Relaxed structures: GaAlAsBi

One point defect at a time was put into GaAlAsBi: Ga vacancy; Ga-on-As antisite. The perfect cell has 28 atoms. Its lattice was held, and the atoms relaxed.

A neutral Ga vacancy in GaAlAsBi (R3m), 28-atom cell, relaxed in LDA:
{"group": "R3", "cell": {"a": 11.129, "c": 20.714}, "sites": [["Al", "3a", 0, 0, 0.4896], ["Al", "9b", 0.0483, 0.242, 0.1511], ["Al", "9b", 0.1612, 0.7044, 0.4929], ["As", "3a", 0, 0, 0.3726], ["As", "9b", 0.0462, 0.234, 0.0344], ["As", "9b", 0.1398, 0.7065, 0.3748], ["Bi", "3a", 0, 0, 0.9113], ["Bi", "9b", 0.0557, 0.2443, 0.5431], ["Bi", "9b", 0.1424, 0.7134, 0.8761], ["Ga", "9b", 0.0386, 0.238, 0.675], ["Ga", "9b", 0.1453, 0.7188, 0.0091]]}

A neutral Ga-on-As antisite in GaAlAsBi (R3m), 28-atom cell, relaxed in LDA:
{"group": "R3", "cell": {"a": 11.129, "c": 20.714}, "sites": [["Al", "3a", 0, 0, 0.0624], ["Al", "9b", 0.0453, 0.2333, 0.7293], ["Al", "9b", 0.1432, 0.7139, 0.0605], ["As", "9b", 0.0469, 0.2358, 0.6118], ["As", "9b", 0.1411, 0.7106, 0.9433], ["Bi", "3a", 0, 0, 0.4487], ["Bi", "9b", 0.047, 0.2393, 0.1144], ["Bi", "9b", 0.1396, 0.7138, 0.4508], ["Ga", "3a", 0, 0, 0.5794], ["Ga", "3a", 0, 0, 0.9432], ["Ga", "9b", 0.0453, 0.238, 0.2453], ["Ga", "9b", 0.1469, 0.7144, 0.5833]]}
